Relaxed structures: VWS4

In VWS4 at 5 GPa, every V atom was replaced by Nb or Mo. Each began in the structure of VWS4, and the atoms and the lattice relaxed at 5 GPa within its symmetry.

VWS4 (P21/c), at 5 GPa, spin-polarized, relaxed in r2SCAN (GPAW):
{"group": "P2_1/c", "cell": {"a": 5.857, "b": 5.863, "c": 5.851, "beta": 91.77}, "sites": [["S", "4e", 0.1383, 0.6377, 0.8686], ["S", "4e", 0.364, 0.1374, 0.858], ["V", "2a", 0, 0, 0], ["W", "2d", 0.5, 0, 0.5]]}

NbWS4 (P21/c), at 5 GPa, relaxed in PBE (VASP):
{"group": "P2_1/c", "cell": {"a": 5.948, "b": 5.941, "c": 5.922, "beta": 92.02}, "sites": [["Nb", "2a", 0, 0, 0], ["S", "4e", 0.1472, 0.642, 0.8677], ["S", "4e", 0.3626, 0.1442, 0.8488], ["W", "2d", 0.5, 0, 0.5]]}

NbWS4 (P21/c), at 5 GPa, relaxed in PBEsol (CP2K):
{"group": "P2_1/c", "cell": {"a": 5.888, "b": 5.886, "c": 5.864, "beta": 92.1}, "sites": [["Nb", "2a", 0, 0, 0], ["S", "4e", 0.145, 0.6398, 0.8703], ["S", "4e", 0.3654, 0.142, 0.8512], ["W", "2d", 0.5, 0, 0.5]]}

MoWS4 (P21/c), at 5 GPa, spin-polarized, relaxed in PBE (VASP):
{"group": "P2_1/c", "cell": {"a": 5.869, "b": 5.869, "c": 5.859, "beta": 91.11}, "sites": [["Mo", "2a", 0, 0, 0], ["S", "4e", 0.14, 0.6387, 0.8664], ["S", "4e", 0.3623, 0.139, 0.8569], ["W", "2d", 0.5, 0, 0.5]]}

MoWS4 (P21/c), at 5 GPa, spin-polarized, relaxed in r2SCAN (GPAW) (doubtful):
{"group": "P2_1/c", "cell": {"a": 5.903, "b": 5.904, "c": 5.905, "beta": 90.73}, "sites": [["Mo", "2a", 0, 0, 0], ["S", "4e", 0.1351, 0.631, 0.8727], ["S", "4e", 0.3685, 0.1364, 0.8603], ["W", "2d", 0.5, 0, 0.5]]}

MoWS4 (P21/c), at 5 GPa, spin-polarized, relaxed in PBEsol (CP2K) (doubtful):
{"group": "P2_1/c", "cell": {"a": 5.792, "b": 5.793, "c": 5.79, "beta": 90.87}, "sites": [["Mo", "2a", 0, 0, 0], ["S", "4e", 0.1365, 0.6368, 0.8665], ["S", "4e", 0.3635, 0.1363, 0.8608], ["W", "2d", 0.5, 0, 0.5]]}
